Relaxed structures: MoSe2

The amount of V in a sheet of MoSe2 was varied, by putting it in place of one Mo atom in cells of 36, 21 and 12 atoms. In each cell the atoms and the in-plane lattice relaxed.

V substituting for Mo in a sheet of MoSe2, 8.33% V, relaxed in PBEsol:
36
Lattice="9.7945 5.6548 0 -9.7945 5.6548 0 0 0 16.3481" pbc="T T F"
Se -1.597 0.963 6.539
Se 1.597 0.963 6.539
Se 0 3.729 6.539
Se -6.531 3.772 6.506
Se -3.266 3.77 6.507
Se 3.266 3.77 6.507
Se 6.531 3.772 6.506
Se -4.9 6.598 6.506
Se -1.632 6.595 6.506
Se 1.632 6.595 6.506
Se 4.9 6.598 6.506
Se 0 9.424 6.507
Mo -3.273 1.89 8.174
V 0 1.885 8.174
Mo 3.273 1.89 8.174
Mo -4.899 4.713 8.174
Mo -1.64 4.717 8.174
Mo 1.64 4.717 8.174
Mo 4.899 4.713 8.174
Mo -3.265 7.54 8.174
Mo 0 7.538 8.174
Mo 3.265 7.54 8.174
Mo -1.632 10.358 8.174
Mo 1.632 10.358 8.174
Se -1.597 0.963 9.809
Se 1.597 0.963 9.809
Se 0 3.729 9.809
Se -6.531 3.772 9.842
Se -3.266 3.77 9.841
Se 3.266 3.77 9.841
Se 6.531 3.772 9.842
Se -4.9 6.598 9.842
Se -1.632 6.595 9.842
Se 1.632 6.595 9.842
Se 4.9 6.598 9.842
Se 0 9.424 9.841

V substituting for Mo in a sheet of MoSe2, 14.3% V, spin-polarized, relaxed in PBEsol:
21
Lattice="6.5296 5.6548 0 -8.162 2.8274 0 0 0 16.3481" pbc="T T F"
Se -1.603 0.959 6.548
Se 0 3.736 6.548
Se -6.559 3.787 6.548
Se -3.263 3.767 6.5
Se 3.261 3.769 6.5
Se -1.631 6.6 6.5
Se 1.632 6.597 6.494
Mo -3.289 1.893 8.174
V 0 1.885 8.174
Mo -4.872 4.717 8.174
Mo -1.649 4.732 8.174
Mo 1.652 4.73 8.174
Mo 4.888 4.688 8.174
Mo 0.005 7.514 8.174
Se -1.603 0.959 9.8
Se 0 3.736 9.8
Se -6.559 3.787 9.8
Se -3.263 3.767 9.848
Se 3.261 3.769 9.848
Se -1.631 6.6 9.848
Se 1.632 6.597 9.855

V substituting for Mo in a sheet of MoSe2, 25% V, spin-polarized, relaxed in PBEsol:
12
Lattice="6.5334 0 0 -3.2667 5.6581 0 0 0 16.3481" pbc="T T F"
Se 1.602 0.961 6.543
Se 4.932 0.961 6.543
Se 0 3.736 6.543
Se 3.267 3.772 6.488
V 0 1.886 8.174
Mo 3.267 1.905 8.174
Mo -1.65 4.706 8.174
Mo 1.65 4.706 8.174
Se 1.602 0.961 9.805
Se 4.932 0.961 9.805
Se 0 3.736 9.805
Se 3.267 3.772 9.86
